TmTb2Ni3Ga8 (Immm)

The starting structure is that of Tb3Ag3Ga8 (Immm), with the Tb on one of its sites replaced by Tm, and Ag replaced by Ni.

VASP relaxed the atoms and the lattice in PBE, with PBE PAW potentials (Ni_pv, Ga_d, Tb_3, Tm_3), a 520 eV cutoff, Gaussian smearing of 0.1 eV and 7×7×7 k-points along the computed cell's own vectors. The spins are collinear and spin–orbit coupling is left out, so no moment has an orbital part. An atom's moment is the part within a sphere round it, so the atoms' moments needn't add up to the cell's.

Computing times, on virtual CPUs of a shared Intel Xeon server
Method | k-points | Work | Runs | Total CPU time
PBE (VASP) | 7×7×7 | 1 cell of 14 atoms, relaxed | 6 | 13 h
A total includes any relaxation, mostly from another method's geometry, and further runs for band edges, spin states, other properties or references, whose cells and meshes can differ.

The 4f electrons of Tb are frozen in the core, as in Tb³⁺, so no computed moment includes theirs. By Hund's rules the free ion has 9 μB, from spin and orbit together, and a crystal's field can lower that. The 4f electrons of Tm are frozen in the core, as in Tm³⁺, so no computed moment includes theirs. By Hund's rules the free ion has 7 μB, from spin and orbit together, and a crystal's field can lower that. The PBE formation energy is against the pure elements, each relaxed by the same method, and has no fitted corrections. In a test on known compounds, such values lay typically 0.05 eV per atom from measured enthalpies, and over 0.18 in one case of ten. It doesn't show whether the crystal is stable against other compounds.

The crystal is orthorhombic, Immm (No. 71), with a = 4.169 Å, b = 9.662 Å, c = 11.983 Å. These and the sites are of the conventional cell, and the computed one has 14 atoms.

Element | Site | Position | Spin moment in PBE, without the 4f electrons of Tb and Tm (μB)
Ni | 2b | 1/2, 0, 0 | 0.00
Ni | 4g | 0, 0.2069, 0 | 0.00
Ga | 8l | 0, 0.2876, 0.3795 | 0.00
Ga | 8l | 0, 0.3671, 0.1600 | 0.00
Tb | 4i | 0, 0, 0.1807 | 0.00
Tm | 2c | 0, 0, 1/2 | 0.00

Net spin moment of the 14-atom cell, without the 4f electrons of Tb and Tm: PBE gives 0.00 μB
Formation energy: PBE gives −0.569 eV/atom
Volume: PBE gives 17.24 Å³ per atom

In PBE the state given has no atom with a moment of 0.1 μB or more, and no gap or one of under 0.1 eV. Its spins started with sizes of 1.5 μB on Ni. The crystal was first relaxed from a start with parallel spins, and two other patterns of signs were then tried at that geometry. Both ended with much the same moments as the first. An order that wasn't tried may lie lower. The relaxation kept the symmetry of the atoms and their starting spins. Any distortions of under 0.02 Å were then averaged out.